Relaxed structures: MgZnO2

The Mg and Zn atoms of MgZnO2 were arranged in different patterns on the sites that they share. All patterns used one cell of 12 atoms with 6 of these sites, and the atoms and the lattice relaxed.

MgZnO2 (P3m1), P3m1 order with 33% unlike pairs, relaxed in PBEsol (Quantum ESPRESSO):
{"group": "P3m1", "cell": {"a": 3.262, "c": 15.397}, "sites": [["Mg", "1a", 0, 0, 0.1648], ["Mg", "1a", 0, 0, 0.4976], ["Mg", "1c", "2/3", "1/3", 0.998], ["O", "1a", 0, 0, 0.2938], ["O", "1a", 0, 0, 0.6268], ["O", "1a", 0, 0, 0.9625], ["O", "1c", "2/3", "1/3", 0.1267], ["O", "1c", "2/3", "1/3", 0.4618], ["O", "1c", "2/3", "1/3", 0.7953], ["Zn", "1a", 0, 0, 0.8338], ["Zn", "1c", "2/3", "1/3", 0.3334], ["Zn", "1c", "2/3", "1/3", 0.6662]]}

MgZnO2 (P3m1), P3m1 order with 50% unlike pairs, relaxed in PBEsol (Quantum ESPRESSO):
{"group": "P3m1", "cell": {"a": 3.265, "c": 5.124}, "sites": [["Mg", "1a", 0, 0, 0.5093], ["O", "1a", 0, 0, 0.1212], ["O", "1b", "1/3", "2/3", 0.6165], ["Zn", "1b", "1/3", "2/3", 0.0025]]}

MgZnO2 (P3m1), P3m1 order with 17% unlike pairs, relaxed in PBEsol (Quantum ESPRESSO):
{"group": "P3m1", "cell": {"a": 3.261, "c": 15.422}, "sites": [["Mg", "1a", 0, 0, 0.1636], ["Mg", "1c", "2/3", "1/3", 0.3302], ["Mg", "1c", "2/3", "1/3", 0.9974], ["O", "1a", 0, 0, 0.2921], ["O", "1a", 0, 0, 0.6275], ["O", "1a", 0, 0, 0.9619], ["O", "1c", "2/3", "1/3", 0.1259], ["O", "1c", "2/3", "1/3", 0.4591], ["O", "1c", "2/3", "1/3", 0.7949], ["Zn", "1a", 0, 0, 0.4986], ["Zn", "1a", 0, 0, 0.8335], ["Zn", "1c", "2/3", "1/3", 0.6659]]}
